Crystal record: KMnPtF5 (Imma)

The starting structure is that of CsPdNiF5 (Imma), with Ni replaced by Mn, Cs replaced by K, and Pd replaced by Pt.

VASP relaxed the atoms and the lattice in PBE+U, with PBE PAW potentials (F, K_sv, Mn_pv, Pt), a 520 eV cutoff, Gaussian smearing of 0.05 eV, U = 3.9 eV on Mn d and 5×5×5 k-points along the computed cell's own vectors. r2SCAN was run once at that geometry, with no U, from the same starting spins. The spins are collinear and spin–orbit coupling is left out, so no moment has an orbital part. An atom's moment is the part within a sphere round it, so the atoms' moments needn't add up to the cell's. In a test, such moments on V to Ni lay typically 0.2 to 0.4 μB from measured ordered moments. In a test, a search of spin orders like the one below ended with antiparallel spins for three in four known antiferromagnets, and with parallel ones for seven in eight ferromagnets.

Computing times, on virtual CPUs of a shared Intel Xeon server
Method | k-points | Work | Runs | Total CPU time
PBE+U (VASP) | 5×5×5 | 1 cell of 16 atoms, relaxed | 7 | 4 h
r2SCAN (VASP) | 5×5×5 | 1 cell of 16 atoms, fixed geometry | 1 | 99 min
A total includes any relaxation, mostly from another method's geometry, and further runs for band edges, spin states, other properties or references, whose cells and meshes can differ.

The PBE+U formation energy is against the pure elements, each relaxed by the same method but with no U on Mn. It includes the fitted corrections of Wang et al. (2021) that the Materials Project uses: −0.462 eV for each F and −1.668 eV for each Mn. In a test on known compounds, such values lay typically 0.05 eV per atom from measured enthalpies, and over 0.18 in one case of ten. It doesn't show whether the crystal is stable against other compounds.

The crystal is orthorhombic (Imma). Its 16-atom cell in fractional coordinates:
a, b, c = 7.347, 7.347, 7.347 Å; α, β, γ = 127.81°, 117.74°, 85.49°
F 0.9459 0.6196 0.8006
F 0.0541 0.8548 0.6737
F 0.681 0.3804 0.8263
F 0.319 0.1452 0.6994
F 0.0541 0.3804 0.1994
F 0.9459 0.1452 0.3263
F 0.3286 0.0786 0.25
F 0.6714 0.9214 0.75
F 0.681 0.8548 0.3006
F 0.319 0.6196 0.1737
K 0.3375 0.5875 0.75
K 0.6625 0.4125 0.25
Mn 0.5 0 0.5
Mn 0 0 0
Pt 0 0 0.5
Pt 0 0.5 0

Spin moments in μB, in the same order of atoms:
PBE+U: −0.02 −0.02 0.02 0.02 −0.02 −0.02 0.00 0.00 0.02 0.02 0.00 0.00 4.66 −4.66 0.00 0.00
r2SCAN: −0.02 −0.02 0.02 0.02 −0.02 −0.02 0.00 0.00 0.02 0.02 0.00 0.00 4.59 −4.59 0.00 0.00

Property | Method and value
Net spin moment of the 16-atom cell | PBE+U gives 0.00 μB, r2SCAN gives 0.00 μB
Formation energy | PBE+U gives −2.399 eV/atom
Volume | PBE+U gives 16.55 Å³ per atom

In PBE+U the state given has antiparallel spins that cancel, and a gap at the computed k-points. Its spins started with sizes of 5 μB on Mn. The crystal was first relaxed from a start with parallel spins, and one other pattern of signs was then tried at that geometry. That lay 5 meV per atom of Mn below the first state, so it was relaxed in its turn and is the one given. The first had parallel spins, with a net moment of 10.00 μB for this cell. So small a difference leaves the true order open. The relaxation kept the symmetry of the atoms and their starting spins. Any distortions of under 0.02 Å were then averaged out.